Relaxed structures: HfZrSe3Te

A uniaxial stress strained HfZrSe3Te along [1-100]. Positive strain is tensile. Indices refer to the conventional cell of the ordered crystal (P3m1). The atoms and the rest of the lattice relaxed, so that the only stress is the imposed one.

HfZrSe3Te (P3m1), relaxed in r2SCAN+D3(BJ) (our DFT code):
{"group": "P3m1", "cell": {"a": 3.811, "c": 12.735}, "sites": [["Hf", "1a", 0, 0, 0.0056], ["Se", "1b", "1/3", "2/3", 0.1258], ["Se", "1c", "2/3", "1/3", 0.3662], ["Se", "1c", "2/3", "1/3", 0.8852], ["Te", "1b", "1/3", "2/3", 0.6327], ["Zr", "1a", 0, 0, 0.4845]]}

HfZrSe3Te (P3m1), relaxed in rVV10 (our DFT code):
{"group": "P3m1", "cell": {"a": 3.848, "c": 12.751}, "sites": [["Hf", "1a", 0, 0, 0.0057], ["Se", "1b", "1/3", "2/3", 0.1284], ["Se", "1c", "2/3", "1/3", 0.3639], ["Se", "1c", "2/3", "1/3", 0.8828], ["Te", "1b", "1/3", "2/3", 0.6352], ["Zr", "1a", 0, 0, 0.4841]]}

HfZrSe3Te (P3m1), relaxed in HSE06+D3(BJ) (our DFT code):
{"group": "P3m1", "cell": {"a": 3.746, "c": 12.241}, "sites": [["Hf", "1a", 0, 0, 0.0046], ["Se", "1b", "1/3", "2/3", 0.1314], ["Se", "1c", "2/3", "1/3", 0.3612], ["Se", "1c", "2/3", "1/3", 0.8775], ["Te", "1b", "1/3", "2/3", 0.6395], ["Zr", "1a", 0, 0, 0.4856]]}

HfZrSe3Te (P3m1), relaxed in rev-vdW-DF2 (CP2K):
{"group": "P3m1", "cell": {"a": 3.803, "c": 12.809}, "sites": [["Hf", "1a", 0, 0, 0.0055], ["Se", "1b", "1/3", "2/3", 0.1273], ["Se", "1c", "2/3", "1/3", 0.364], ["Se", "1c", "2/3", "1/3", 0.8833], ["Te", "1b", "1/3", "2/3", 0.6353], ["Zr", "1a", 0, 0, 0.4846]]}

HfZrSe3Te (P3m1), -0.75% uniaxial strain along [1-100], relaxed in r2SCAN+D3(BJ) (our DFT code):
{"group": "Cm", "cell": {"a": 6.552, "b": 3.818, "c": 12.753, "beta": 90.17}, "sites": [["Hf", "2a", 0.5, 0.5, 0.9944], ["Se", "2a", 0.1664, 0.5, 0.634], ["Se", "2a", 0.1667, 0.5, 0.1149], ["Se", "2a", 0.3333, 0, 0.874], ["Te", "2a", 0.3333, 0, 0.3672], ["Zr", "2a", 0.0003, 0, 0.5155]]}

HfZrSe3Te (P3m1), -0.75% uniaxial strain along [1-100], relaxed in rVV10 (our DFT code):
{"group": "Cm", "cell": {"a": 6.615, "b": 3.854, "c": 12.771, "beta": 90.16}, "sites": [["Hf", "2a", 0, 0, 0.9943], ["Se", "2a", 0.1664, 0.5, 0.6364], ["Se", "2a", 0.1667, 0.5, 0.1174], ["Se", "2a", 0.3334, 0, 0.8714], ["Te", "2a", 0.3333, 0, 0.3646], ["Zr", "2a", 0.0002, 0, 0.5159]]}

HfZrSe3Te (P3m1), -0.75% uniaxial strain along [1-100], relaxed in HSE06+D3(BJ) (our DFT code):
{"group": "Cm", "cell": {"a": 6.439, "b": 3.752, "c": 12.252, "beta": 90.18}, "sites": [["Hf", "2a", 0, 0, 0.9952], ["Se", "2a", 0.1664, 0.5, 0.6391], ["Se", "2a", 0.1667, 0.5, 0.1226], ["Se", "2a", 0.3333, 0, 0.8682], ["Te", "2a", 0.3332, 0, 0.3603], ["Zr", "2a", 0.0004, 0, 0.5145]]}

HfZrSe3Te (P3m1), -1.5% uniaxial strain along [1-100], relaxed in r2SCAN+D3(BJ) (our DFT code):
{"group": "Cm", "cell": {"a": 6.503, "b": 3.824, "c": 12.77, "beta": 90.37}, "sites": [["Hf", "2a", 0, 0, 0.9943], ["Se", "2a", 0.1663, 0.5, 0.6343], ["Se", "2a", 0.1669, 0.5, 0.1151], ["Se", "2a", 0.3332, 0, 0.8737], ["Te", "2a", 0.333, 0, 0.367], ["Zr", "2a", 0.0005, 0, 0.5155]]}

HfZrSe3Te (P3m1), -1.5% uniaxial strain along [1-100], relaxed in rVV10 (our DFT code):
{"group": "Cm", "cell": {"a": 6.565, "b": 3.859, "c": 12.796, "beta": 90.37}, "sites": [["Hf", "2a", 0, 0, 0.9943], ["Se", "2a", 0.1663, 0.5, 0.6367], ["Se", "2a", 0.167, 0.5, 0.1176], ["Se", "2a", 0.3333, 0, 0.8712], ["Te", "2a", 0.3329, 0, 0.3643], ["Zr", "2a", 0.0005, 0, 0.5159]]}

HfZrSe3Te (P3m1), -1.5% uniaxial strain along [1-100], relaxed in HSE06+D3(BJ) (our DFT code):
{"group": "Cm", "cell": {"a": 6.39, "b": 3.759, "c": 12.263, "beta": 90.43}, "sites": [["Hf", "2a", 0.4999, 0.5, 0.9953], ["Se", "2a", 0.1665, 0.5, 0.6394], ["Se", "2a", 0.167, 0.5, 0.1228], ["Se", "2a", 0.3331, 0, 0.868], ["Te", "2a", 0.3329, 0, 0.3601], ["Zr", "2a", 0.0006, 0, 0.5144]]}

HfZrSe3Te (P3m1), -2.25% uniaxial strain along [1-100], relaxed in r2SCAN+D3(BJ) (our DFT code):
{"group": "Cm", "cell": {"a": 6.453, "b": 3.829, "c": 12.791, "beta": 90.58}, "sites": [["Hf", "2a", 0.5, 0.5, 0.9943], ["Se", "2a", 0.1661, 0.5, 0.6346], ["Se", "2a", 0.1671, 0.5, 0.1153], ["Se", "2a", 0.3332, 0, 0.8734], ["Te", "2a", 0.3326, 0, 0.3667], ["Zr", "2a", 0.001, 0, 0.5156]]}

HfZrSe3Te (P3m1), -2.25% uniaxial strain along [1-100], relaxed in rVV10 (our DFT code):
{"group": "Cm", "cell": {"a": 6.515, "b": 3.865, "c": 12.819, "beta": 90.56}, "sites": [["Hf", "2a", 0.0001, 0, 0.9942], ["Se", "2a", 0.1661, 0.5, 0.637], ["Se", "2a", 0.1671, 0.5, 0.1177], ["Se", "2a", 0.3332, 0, 0.871], ["Te", "2a", 0.3327, 0, 0.3641], ["Zr", "2a", 0.0008, 0, 0.516]]}

HfZrSe3Te (P3m1), -2.25% uniaxial strain along [1-100], relaxed in HSE06+D3(BJ) (our DFT code):
{"group": "Cm", "cell": {"a": 6.342, "b": 3.766, "c": 12.276, "beta": 90.6}, "sites": [["Hf", "2a", 0.0001, 0, 0.9954], ["Se", "2a", 0.166, 0.5, 0.6395], ["Se", "2a", 0.167, 0.5, 0.1233], ["Se", "2a", 0.3333, 0, 0.8679], ["Te", "2a", 0.3328, 0, 0.3597], ["Zr", "2a", 0.0008, 0, 0.5142]]}

HfZrSe3Te (P3m1), -2.25% uniaxial strain along [1-100], relaxed in rev-vdW-DF2 (CP2K):
{"group": "Cm", "cell": {"a": 6.44, "b": 3.823, "c": 12.869, "beta": 90.6}, "sites": [["Hf", "2a", 0.0003, 0, 0.9944], ["Se", "2a", 0.166, 0.5, 0.6367], ["Se", "2a", 0.1674, 0.5, 0.1172], ["Se", "2a", 0.3333, 0, 0.8721], ["Te", "2a", 0.3323, 0, 0.3642], ["Zr", "2a", 0.0007, 0, 0.5154]]}

HfZrSe3Te (P3m1), -2.25% uniaxial strain along [1-100], other dimensions held, relaxed in r2SCAN+D3(BJ) (our DFT code):
{"group": "Cm", "cell": {"a": 6.453, "b": 3.811, "c": 12.736, "beta": 90.0}, "sites": [["Hf", "2a", 0.0002, 0, 0.0057], ["Se", "2a", 0.1641, 0.5, 0.3646], ["Se", "2a", 0.1652, 0.5, 0.8839], ["Se", "2a", 0.3352, 0, 0.1272], ["Te", "2a", 0.3348, 0, 0.6341], ["Zr", "2a", 0.0005, 0, 0.4844]]}

HfZrSe3Te (P3m1), -2.25% uniaxial strain along [1-100], other dimensions held, relaxed in rVV10 (our DFT code):
{"group": "Cm", "cell": {"a": 6.515, "b": 3.848, "c": 12.747, "beta": 90.0}, "sites": [["Hf", "2a", 0.0002, 0, 0.0058], ["Se", "2a", 0.1641, 0.5, 0.3621], ["Se", "2a", 0.1653, 0.5, 0.8814], ["Se", "2a", 0.3353, 0, 0.1298], ["Te", "2a", 0.3347, 0, 0.6368], ["Zr", "2a", 0.0004, 0, 0.4841]]}

HfZrSe3Te (P3m1), -2.25% uniaxial strain along [1-100], other dimensions held, relaxed in HSE06+D3(BJ) (our DFT code):
{"group": "Cm", "cell": {"a": 6.342, "b": 3.746, "c": 12.243, "beta": 90.0}, "sites": [["Hf", "2a", 0.0003, 0, 0.0048], ["Se", "2a", 0.1638, 0.5, 0.3598], ["Se", "2a", 0.1653, 0.5, 0.8763], ["Se", "2a", 0.3356, 0, 0.1328], ["Te", "2a", 0.3345, 0, 0.6407], ["Zr", "2a", 0.0005, 0, 0.4856]]}
